LaAsTe3 (P21/m)

This crystal was modelled from LaAsS3 (P21/m; itself made from LaBO3 by substitution) by replacing S by Te.

How was it computed?
The geometry is from PBE (VASP, 450 eV cutoff) under symmetry constraints. Values from the machine-learned potential PET-MAD-S 1.6 follow a separate relaxation.

Computing times, on virtual CPUs of a shared server
Method | k-points | One run
PBE (VASP) | 5×4×4 | 5.3 min on 1 CPU
r2SCAN (VASP) | 5×4×4 | 6.2 min on 4 CPUs
PET-MAD-S 1.6 | n/a | under 1 s on 1 CPU
One run is the wall time to compute the 10-atom cell from scratch, at fixed geometry with those k-points, plus any analysis of its bands, orbitals and charges, which differs between methods.

A machine-learned potential finds that this structure, once disturbed, distorts and gains at least 18 meV per atom.

What does the calculation predict?
Property | PBE | PET-MAD-S 1.6
Formation energy (eV/atom) | −0.727 | −0.898
Volume per atom (Å³) | 31.21 | 31.09

It has no band gap in PBE. PBEsol in the program GPAW has no result, as it didn't converge within the allowed steps.

What is known of its stability?
At 0 K, PET-MAD-S 1.6 finds a vibration that is very soft or unstable.

Where are the atoms?
The crystal is monoclinic (P21/m). Its primitive cell in fractional coordinates:
a, b, c = 6.036, 7.3, 7.281 Å; α, β, γ = 90°, 103.38°, 90°
Te 0.7853 0.9804 0.169
Te 0.2147 0.4804 0.831
Te 0.659 0.75 0.6425
Te 0.341 0.25 0.3575
Te 0.2147 0.0196 0.831
Te 0.7853 0.5196 0.169
As 0.9209 0.25 0.412
As 0.0791 0.75 0.588
La 0.7008 0.25 0.7791
La 0.2992 0.75 0.2209